Relaxed structures: La2Al3In

In La2Al3In, one Al atom in 12 (next to 3 Al) was replaced by Ge or Hg. All runs used one cell of 24 atoms, in which the atoms and the lattice relaxed.

Ge substituting for Al (next to 3 Al) in La2Al3In (Pmm2), 1 in 12, relaxed in PBEsol:
{"group": "Fmm2", "cell": {"a": 8.993, "b": 17.236, "c": 15.618}, "sites": [["Al", "4a", 0, 0, 0.2962], ["Al", "4a", 0, 0, 0.7959], ["Al", "4a", 0, 0, 0.9583], ["Al", "8b", 0.25, 0.25, 0.0381], ["Al", "8c", 0, 0.2457, 0.9584], ["Al", "8c", 0, 0.2481, 0.2956], ["Al", "8d", 0.2497, 0, 0.5381], ["Ge", "4a", 0, 0, 0.4592], ["In", "8b", 0.25, 0.25, 0.2082], ["In", "8d", 0.2485, 0, 0.7082], ["La", "8c", 0, 0.1251, 0.1222], ["La", "8c", 0, 0.1252, 0.6185], ["La", "16e", 0.2451, 0.1245, 0.379]]}

Hg substituting for Al (next to 3 Al) in La2Al3In (Pmm2), 1 in 12, relaxed in PBEsol:
{"group": "Fmm2", "cell": {"a": 9.419, "b": 15.264, "c": 16.344}, "sites": [["Al", "4a", 0, 0, 0.0417], ["Al", "4a", 0, 0, 0.2052], ["Al", "4a", 0, 0, 0.7063], ["Al", "8b", 0.25, 0.25, 0.4619], ["Al", "8c", 0, 0.2464, 0.0413], ["Al", "8c", 0, 0.248, 0.7042], ["Al", "8d", 0.248, 0, 0.9606], ["Hg", "4a", 0, 0, 0.5416], ["In", "8b", 0.25, 0.25, 0.292], ["In", "8d", 0.2499, 0, 0.2918], ["La", "8c", 0, 0.1247, 0.8786], ["La", "8c", 0, 0.1253, 0.3773], ["La", "16e", 0.2476, 0.1248, 0.1225]]}
